Relaxed structures: Al2SiO5

A uniaxial stress strained Al2SiO5 along [001]. Positive strain is tensile. The atoms and the rest of the lattice relaxed, so that the only stress is the imposed one.

Al2SiO5 (Pnnm), +1.5% uniaxial strain along [001], relaxed in PBEsol (VASP):
{"group": "Pnnm", "cell": {"a": 7.751, "b": 7.895, "c": 5.667}, "sites": [["Al", "4e", 0, 0, 0.2417], ["Al", "4g", 0.1313, 0.6385, 0], ["O", "4g", 0.0734, 0.8615, 0.5], ["O", "4g", 0.0769, 0.8626, 0], ["O", "4g", 0.1031, 0.4004, 0], ["O", "8h", 0.23, 0.1317, 0.2389], ["Si", "4g", 0.2461, 0.2492, 0]]}

Al2SiO5 (Pnnm), +3% uniaxial strain along [001], relaxed in PBEsol (VASP):
{"group": "Pnnm", "cell": {"a": 7.702, "b": 7.871, "c": 5.751}, "sites": [["Al", "4e", 0, 0, 0.2412], ["Al", "4g", 0.1325, 0.6384, 0], ["O", "4g", 0.0718, 0.8609, 0.5], ["O", "4g", 0.0773, 0.8629, 0], ["O", "4g", 0.1038, 0.4001, 0], ["O", "8h", 0.2308, 0.1311, 0.2377], ["Si", "4g", 0.247, 0.2476, 0]]}

Al2SiO5 (Pnnm), +4.5% uniaxial strain along [001], relaxed in PBEsol (VASP):
{"group": "Pnnm", "cell": {"a": 7.652, "b": 7.848, "c": 5.835}, "sites": [["Al", "4e", 0, 0, 0.2406], ["Al", "4g", 0.1336, 0.6383, 0], ["O", "4g", 0.07, 0.8602, 0.5], ["O", "4g", 0.0778, 0.8632, 0], ["O", "4g", 0.1044, 0.3997, 0], ["O", "8h", 0.2317, 0.1306, 0.2365], ["Si", "4g", 0.248, 0.246, 0]]}

Al2SiO5 (Pnnm), +4.5% uniaxial strain along [001], other dimensions held, relaxed in PBEsol (VASP):
{"group": "Pnnm", "cell": {"a": 7.798, "b": 7.918, "c": 5.835}, "sites": [["Al", "4e", 0, 0, 0.2407], ["Al", "4g", 0.1324, 0.6389, 0], ["O", "4g", 0.0745, 0.8638, 0.5], ["O", "4g", 0.0752, 0.8631, 0], ["O", "4g", 0.1033, 0.4005, 0], ["O", "8h", 0.2317, 0.1339, 0.2371], ["Si", "4g", 0.2465, 0.2491, 0]]}
